Rb2FeO4 (Cmcm)

This crystal was built from Na2FeO4 (Cmcm) by replacing Na by Rb.

How was it computed?
Structure relaxed by PBEsol in the program VASP. Also run on that structure: the hybrid PBE0 (VASP). Relaxed separately: the machine-learned potential PET-OMat-S.

Computing times, on virtual CPUs of a shared Intel Xeon server
Method | k-points | One run
PBEsol (VASP) | 5×5×4 | 3 min on 8 CPUs
PBE0 (VASP) | 3×3×2 | 22 min on 16 CPUs
PET-OMat-S | n/a | under 1 s on 1 CPU
One run is the wall time to compute the 14-atom cell from scratch, at fixed geometry with those k-points, plus any analysis of its bands, orbitals and charges, which differs between methods.

Bulk Rb2FeO4 was computed with parallel spins. At its relaxed geometry under PBEsol, one antiparallel start ends within 15 meV per magnetic atom, so the true order is left open.

Where are the atoms?
The crystal is orthorhombic (Cmcm). Its primitive cell in fractional coordinates:
a, b, c = 6.078, 6.078, 8.441 Å; α, β, γ = 90°, 90°, 118.75°
O 0.76 0.24 0.4092
O 0.24 0.76 0.9092
O 0.24 0.76 0.5908
O 0.76 0.24 0.0908
O 0.1614 0.2741 0.25
O 0.8386 0.7259 0.75
O 0.7259 0.8386 0.25
O 0.2741 0.1614 0.75
Rb 0.5 0.5 0.5
Rb 0.5 0.5 0
Rb 0.8106 0.1894 0.75
Rb 0.1894 0.8106 0.25
Fe 0.851 0.149 0.25
Fe 0.149 0.851 0.75

What does the calculation predict?
Property | PBEsol | PBE0 | PET-OMat-S
Band gap (eV) | 0.85 | 3.99 | n/a
Formation energy (eV/atom) | −1.451 | n/a | n/a
Spin moment per atom (μB) | 0.29 | 0.29 | n/a
Volume per atom (Å³) | 19.53 | n/a | 20.95

In PBEsol the valence edge is mainly O p and Fe d; the conduction edge is mainly Fe d and O p. mBJ in the program VASP has no result, as it failed a test of convergence.

What is known of its stability?
At 0 K, PET-OMat-S finds it unstable, with imaginary vibration at the zone centre (down to 155i cm⁻¹).